Relaxed structures: IrPdGe

In IrPdGe, one Ir atom in 8 was replaced by Co, Ni or Ru. All runs used one cell of 24 atoms, in which the atoms and the lattice relaxed.

IrPdGe (P4/nmm), relaxed in PBEsol (VASP):
{"group": "P4/nmm", "origin": 2, "cell": {"a": 3.837, "c": 6.277}, "sites": [["Ge", "2c", 0.25, 0.25, 0.2506], ["Ir", "2a", 0.25, 0.75, 0], ["Pd", "2c", 0.25, 0.25, 0.6311]]}

Co substituting for Ir in IrPdGe (P4/nmm), 1 in 8, spin-polarized, relaxed in PBEsol (VASP):
{"group": "I-4m2", "cell": {"a": 7.589, "c": 12.61}, "sites": [["Co", "2a", 0, 0, 0], ["Ge", "8i", 0, 0.2402, 0.1265], ["Ge", "8i", 0, 0.2524, 0.6237], ["Ir", "2b", 0, 0, 0.5], ["Ir", "4f", 0, 0.5, 0.0047], ["Ir", "8g", 0.2437, 0.2437, 0], ["Pd", "8i", 0, 0.2486, 0.8141], ["Pd", "8i", 0, 0.2518, 0.3159]]}

Ni substituting for Ir in IrPdGe (P4/nmm), 1 in 8, relaxed in PBEsol (VASP):
{"group": "I-4m2", "cell": {"a": 7.594, "c": 12.602}, "sites": [["Ge", "8i", 0, 0.2449, 0.1258], ["Ge", "8i", 0, 0.2521, 0.6248], ["Ir", "2b", 0, 0, 0.5], ["Ir", "4f", 0, 0.5, 0.0014], ["Ir", "8g", 0.2449, 0.2449, 0], ["Ni", "2a", 0, 0, 0], ["Pd", "8i", 0, 0.2422, 0.8151], ["Pd", "8i", 0, 0.2513, 0.3156]]}

Ru substituting for Ir in IrPdGe (P4/nmm), 1 in 8, relaxed in PBEsol (VASP):
{"group": "I-4m2", "cell": {"a": 7.704, "c": 12.46}, "sites": [["Ge", "8i", 0, 0.2468, 0.6294], ["Ge", "8i", 0, 0.2644, 0.1231], ["Ir", "2b", 0, 0, 0.5], ["Ir", "4f", 0, 0.5, 0.5133], ["Ir", "8g", 0.2493, 0.2493, 0], ["Pd", "8i", 0, 0.2084, 0.8205], ["Pd", "8i", 0, 0.2502, 0.3159], ["Ru", "2a", 0, 0, 0]]}
